Relaxed structures: LaCoPO

Films of LaCoPO with (100) faces were cut to different thicknesses. Each has the bulk's composition, and bare surfaces. The in-plane lattice was held at the bulk's, and all atoms relaxed.

LaCoPO (P4/nmm), spin-polarized, relaxed in PBEsol:
{"group": "P4/nmm", "origin": 2, "cell": {"a": 3.896, "c": 8.336}, "sites": [["Co", "2a", 0.25, 0.75, 0], ["La", "2c", 0.25, 0.25, 0.653], ["O", "2b", 0.25, 0.75, 0.5], ["P", "2c", 0.25, 0.25, 0.1266]]}

The (100) surface of LaCoPO (P4/nmm), 3.9 Å film, spin-polarized, relaxed in PBEsol:
8
Lattice="3.8963 0 0 0 8.3363 0 0 0 14.9463" pbc="T T F"
P 0 0.498 6.126
O 1.948 4.543 6.535
Co 1.948 0.144 6.753
La 0 5.594 6.968
La 1.948 2.743 7.978
Co 0 8.193 8.193
O 0 3.793 8.412
P 1.948 7.838 8.82

The (100) surface of LaCoPO (P4/nmm), 5.8 Å film, spin-polarized, relaxed in PBEsol:
12
Lattice="3.8963 0 0 0 8.3363 0 0 0 16.8926" pbc="T T F"
O 1.948 4.388 6.411
P 0 0.729 6.464
La 0 5.496 6.526
Co 1.948 0.231 6.992
La 1.948 2.993 8.446
O 0 4.192 8.446
P 1.948 7.012 8.446
Co 0 8.132 8.446
Co 1.948 0.231 9.901
P 0 0.729 10.429
La 0 5.496 10.367
O 1.948 4.388 10.481

The (100) surface of LaCoPO (P4/nmm), 7.8 Å film, spin-polarized, relaxed in PBEsol:
16
Lattice="3.8963 0 0 0 8.3363 0 0 0 18.839" pbc="T T F"
O 1.948 4.51 6.354
P 0 0.652 6.501
La 0 5.63 6.537
Co 1.948 0.076 6.992
La 1.948 3.022 8.229
O 0 4.266 8.389
P 1.948 7.095 8.629
Co 0 8.2 8.582
P 0 1.241 10.21
Co 1.948 0.137 10.257
O 1.948 4.07 10.45
La 0 5.314 10.61
Co 0 8.26 11.847
La 1.948 2.706 12.302
P 1.948 7.684 12.338
O 0 3.827 12.485

The (100) surface of LaCoPO (P4/nmm), 9.7 Å film, spin-polarized, relaxed in PBEsol:
20
Lattice="3.8963 0 0 0 8.3363 0 0 0 20.7853" pbc="T T F"
O 1.948 4.539 6.298
P 0 0.686 6.543
La 0 5.645 6.493
Co 1.948 0.071 7.024
La 1.948 2.962 8.165
O 0 4.192 8.28
P 1.948 7.12 8.664
Co 0 8.24 8.658
Co 1.948 0.072 10.393
P 0 1.148 10.393
O 1.948 3.962 10.393
La 0 5.27 10.393
P 1.948 7.12 12.121
Co 0 8.24 12.127
O 0 4.192 12.505
La 1.948 2.962 12.621
Co 1.948 0.071 13.761
P 0 0.686 14.243
La 0 5.645 14.292
O 1.948 4.539 14.487
